Relaxed structures: MnN

In MnN, one Mn atom in 16 was replaced by Ag, Pb or Bi. All runs used one cell of 32 atoms, in which the atoms and the lattice relaxed.

MnN (Fm-3m), spin-polarized, not the ground state, relaxed in r2SCAN:
{"group": "Fm-3m", "cell": {"a": 4.195}, "sites": [["Mn", "4a", 0, 0, 0], ["N", "4b", 0, 0, 0.5]]}

MnN (Fm-3m), spin-polarized, not the ground state, relaxed in HSE06:
{"group": "Fm-3m", "cell": {"a": 4.257}, "sites": [["Mn", "4a", 0, 0, 0], ["N", "4b", 0, 0, 0.5]]}

MnN (Fm-3m), spin-polarized, not the ground state, relaxed in HSEsol:
{"group": "Fm-3m", "cell": {"a": 4.202}, "sites": [["Mn", "4a", 0, 0, 0], ["N", "4b", 0, 0, 0.5]]}

Ag substituting for Mn in MnN (Fm-3m), 1 in 16, spin-polarized, not the ground state, relaxed in r2SCAN:
{"group": "Im-3m", "cell": {"a": 8.469}, "sites": [["Ag", "2a", 0, 0, 0], ["Mn", "6b", 0, 0, 0.5], ["Mn", "24h", 0, 0.2493, 0.2493], ["N", "8c", 0.25, 0.25, 0.25], ["N", "12d", 0, 0.25, 0.5], ["N", "12e", 0, 0, 0.2714]]}

Ag substituting for Mn in MnN (Fm-3m), 1 in 16, spin-polarized, not the ground state, relaxed in PBEsol:
{"group": "Im-3m", "cell": {"a": 8.175}, "sites": [["Ag", "2a", 0, 0, 0], ["Mn", "6b", 0, 0, 0.5], ["Mn", "24h", 0, 0.251, 0.251], ["N", "8c", 0.25, 0.25, 0.25], ["N", "12d", 0, 0.25, 0.5], ["N", "12e", 0, 0, 0.2683]]}

Ag substituting for Mn in MnN (Fm-3m), 1 in 16, spin-polarized, not the ground state, relaxed in HSE06:
{"group": "Im-3m", "cell": {"a": 8.543}, "sites": [["Ag", "2a", 0, 0, 0], ["Mn", "6b", 0, 0, 0.5], ["Mn", "24h", 0, 0.2492, 0.2492], ["N", "8c", 0.25, 0.25, 0.25], ["N", "12d", 0, 0.25, 0.5], ["N", "12e", 0, 0, 0.2739]]}

Ag substituting for Mn in MnN (Fm-3m), 1 in 16, spin-polarized, not the ground state, relaxed in HSEsol:
{"group": "Im-3m", "cell": {"a": 8.462}, "sites": [["Ag", "2a", 0, 0, 0], ["Mn", "6b", 0, 0, 0.5], ["Mn", "24h", 0, 0.2491, 0.2491], ["N", "8c", 0.25, 0.25, 0.25], ["N", "12d", 0, 0.25, 0.5], ["N", "12e", 0, 0, 0.2733]]}

Pb substituting for Mn in MnN (Fm-3m), 1 in 16, spin-polarized, not the ground state, relaxed in r2SCAN:
{"group": "Im-3m", "cell": {"a": 8.543}, "sites": [["Mn", "6b", 0, 0, 0.5], ["Mn", "24h", 0, 0.2539, 0.2539], ["N", "8c", 0.25, 0.25, 0.25], ["N", "12d", 0, 0.25, 0.5], ["N", "12e", 0, 0, 0.2693], ["Pb", "2a", 0, 0, 0]]}

Pb substituting for Mn in MnN (Fm-3m), 1 in 16, spin-polarized, not the ground state, relaxed in PBEsol:
{"group": "Im-3m", "cell": {"a": 8.253}, "sites": [["Mn", "6b", 0, 0, 0.5], ["Mn", "24h", 0, 0.2588, 0.2588], ["N", "8c", 0.25, 0.25, 0.25], ["N", "12d", 0, 0.25, 0.5], ["N", "12e", 0, 0, 0.2671], ["Pb", "2a", 0, 0, 0]]}

Pb substituting for Mn in MnN (Fm-3m), 1 in 16, spin-polarized, not the ground state, relaxed in HSE06:
{"group": "Im-3m", "cell": {"a": 8.631}, "sites": [["Mn", "6b", 0, 0, 0.5], ["Mn", "24h", 0, 0.2535, 0.2535], ["N", "8c", 0.25, 0.25, 0.25], ["N", "12d", 0, 0.25, 0.5], ["N", "12e", 0, 0, 0.2632], ["Pb", "2a", 0, 0, 0]]}

Pb substituting for Mn in MnN (Fm-3m), 1 in 16, spin-polarized, not the ground state, relaxed in HSEsol:
{"group": "Im-3m", "cell": {"a": 8.553}, "sites": [["Mn", "6b", 0, 0, 0.5], ["Mn", "24h", 0, 0.2535, 0.2535], ["N", "8c", 0.25, 0.25, 0.25], ["N", "12d", 0, 0.25, 0.5], ["N", "12e", 0, 0, 0.2637], ["Pb", "2a", 0, 0, 0]]}

Bi substituting for Mn in MnN (Fm-3m), 1 in 16, spin-polarized, not the ground state, relaxed in r2SCAN:
{"group": "Im-3m", "cell": {"a": 8.561}, "sites": [["Bi", "2a", 0, 0, 0], ["Mn", "6b", 0, 0, 0.5], ["Mn", "24h", 0, 0.2545, 0.2545], ["N", "8c", 0.25, 0.25, 0.25], ["N", "12d", 0, 0.25, 0.5], ["N", "12e", 0, 0, 0.2696]]}

Bi substituting for Mn in MnN (Fm-3m), 1 in 16, spin-polarized, not the ground state, relaxed in PBEsol:
{"group": "Im-3m", "cell": {"a": 8.275}, "sites": [["Bi", "2a", 0, 0, 0], ["Mn", "6b", 0, 0, 0.5], ["Mn", "24h", 0, 0.2588, 0.2588], ["N", "8c", 0.25, 0.25, 0.25], ["N", "12d", 0, 0.25, 0.5], ["N", "12e", 0, 0, 0.2688]]}

Bi substituting for Mn in MnN (Fm-3m), 1 in 16, spin-polarized, not the ground state, relaxed in HSE06:
{"group": "Im-3m", "cell": {"a": 8.651}, "sites": [["Bi", "2a", 0, 0, 0], ["Mn", "6b", 0, 0, 0.5], ["Mn", "24h", 0, 0.2542, 0.2542], ["N", "8c", 0.25, 0.25, 0.25], ["N", "12d", 0, 0.25, 0.5], ["N", "12e", 0, 0, 0.2702]]}

Bi substituting for Mn in MnN (Fm-3m), 1 in 16, spin-polarized, not the ground state, relaxed in HSEsol:
{"group": "Im-3m", "cell": {"a": 8.573}, "sites": [["Bi", "2a", 0, 0, 0], ["Mn", "6b", 0, 0, 0.5], ["Mn", "24h", 0, 0.2542, 0.2542], ["N", "8c", 0.25, 0.25, 0.25], ["N", "12d", 0, 0.25, 0.5], ["N", "12e", 0, 0, 0.2704]]}
